YNbO4 (P4/nbm)

YNbO4 was built from BiNbO4 (P-4m2; itself made from ZrO2 by substitution) by relaxing it anew from a structure of space group Pnna, then replacing Bi by Y.

Method
We optimised the atoms and lattice with plane-wave PBEsol in our DFT code, keeping the symmetry. We then ran the hybrid PBE0@PBE (GPAW) on the result. For comparison we relaxed it with the machine-learned potential MACE-MPA-0 and r2SCAN (our DFT code).

Computing times, on virtual CPUs of a shared Intel Xeon (Granite Rapids) server
Method | k-points | One run
PBEsol (our DFT code) | 4×2×5 | 1.8 min on 1 CPU
r2SCAN (our DFT code) | 4×2×5 | 91 s on 4 CPUs
PBE0@PBE (GPAW) | 2×1×3 | not given
MACE-MPA-0 | n/a | under 1 s on 1 CPU
One run is the wall time to compute the 24-atom cell from scratch, at fixed geometry with those k-points, plus any analysis of its bands, orbitals and charges, which differs between methods.

An atom moved by 0.9 Å as the cell relaxed, so its bonds may not be those that it was built with. The cell's proportions changed by 23% as it relaxed. A machine-learned potential finds that this structure, once disturbed, distorts and gains at least 14 meV per atom.

Structure
The crystal is tetragonal, P4/nbm (No. 125, origin choice 1), with a = 5.318 Å, c = 5.059 Å. Its sites are O 8m (0.309, 0.191, 0.259); Nb 2d (0, 1/2, 1/2); Y 2a (0, 0, 0). Y has 8 O at 2.33 Å; Nb has 4 O at 1.88 Å.

Stability
At 0 K, PBEsol finds it unstable against strain.

Properties
Method | Band gap (eV) | Formation energy (eV/atom) | Volume per atom (Å³) | Harmonic-mean electron mass (m_e)
PBEsol | 3.63 | −3.237 | 11.93 | 3.500
PBE0@PBE | 6.36 | n/a | n/a | n/a
MACE-MPA-0 | n/a | −3.252 | 12.68 | n/a
r2SCAN | 4.10 | −3.462 | 12.15 | n/a

In PBEsol the valence edge is mainly O p; the conduction edge is mainly Nb d.

Experiment
A sample of this composition has been made, with a cell that fits C2/c (quoted by Mindat.org (n.d.)).